Relaxed structures: MgB2ZrO6

In MgB2ZrO6, every Mg atom was replaced by Mn, Zn or Hg. Each began in the structure of MgB2ZrO6, and the atoms and the lattice relaxed within its symmetry.

MnB2ZrO6 (R-3), held on the lattice of MgB2ZrO6, spin-polarized, relaxed in PBE (VASP):
{"group": "R-3", "cell": {"a": 4.791, "c": 15.336}, "sites": [["B", "6c", 0, 0, 0.2498], ["Mn", "3a", 0, 0, 0], ["O", "18f", 0.0095, 0.2928, 0.2488], ["Zr", "3b", 0, 0, 0.5]]}
